GdPtAl (Pnma)

The starting structure is that of GdPtGe (Pnma), with Ge replaced by Al.

VASP relaxed the atoms and the lattice in PBE+U, with PBE PAW potentials (Al, Gd, Pt), a 520 eV cutoff, Gaussian smearing of 0.1 eV, U = 6 eV on Gd f and 4×6×4 k-points along the computed cell's own vectors. The spins are collinear and spin–orbit coupling is left out, so no moment has an orbital part. An atom's moment is the part within a sphere round it, so the atoms' moments needn't add up to the cell's. In a test, a search of spin orders like the one below ended with antiparallel spins for three in four known antiferromagnets, and with parallel ones for seven in eight ferromagnets.

Computing times, on virtual CPUs of a shared server
Method | k-points | Work | Runs | Total CPU time
PBE+U (VASP) | 4×6×4 | 1 cell of 12 atoms, relaxed | 5 | 29 h
A total includes any relaxation, mostly from another method's geometry, and further runs for band edges, spin states, other properties or references, whose cells and meshes can differ.

The PBE+U formation energy is against the pure elements, each relaxed by the same method, and has no fitted corrections. In a test on known compounds, such values lay typically 0.05 eV per atom from measured enthalpies, and over 0.18 in one case of ten. It doesn't show whether the crystal is stable against other compounds.

The crystal is orthorhombic, Pnma (No. 62), with a = 7.039 Å, b = 4.444 Å, c = 7.796 Å. These and the sites are of the conventional cell, and the computed one has 12 atoms.

Element | Site | Position | Spin moment in PBE+U (μB)
Al | 4c | 0.3538, 1/4, 0.0664 | 0.00
Gd | 4c | 0.0276, 3/4, 0.1823 | 6.93
Pt | 4c | 0.2221, 1/4, 0.3873 | −0.02

Property | Method and value
Net spin moment of the 12-atom cell | PBE+U gives 28.99 μB
Formation energy | PBE+U gives −1.090 eV/atom
Volume | PBE+U gives 20.32 Å³ per atom

In PBE+U the state given has parallel spins, and no gap or one of under 0.1 eV. Its spins started with sizes of 7 μB on Gd. The crystal was first relaxed from a start with parallel spins, and two other patterns of signs were then tried at that geometry. The first state is the one given. The nearest other had antiparallel spins that cancel, and lay within 1 meV per atom of Gd of it, above or below. So small a difference leaves the true order open. The relaxation kept the symmetry of the atoms and their starting spins. Any distortions of under 0.02 Å were then averaged out.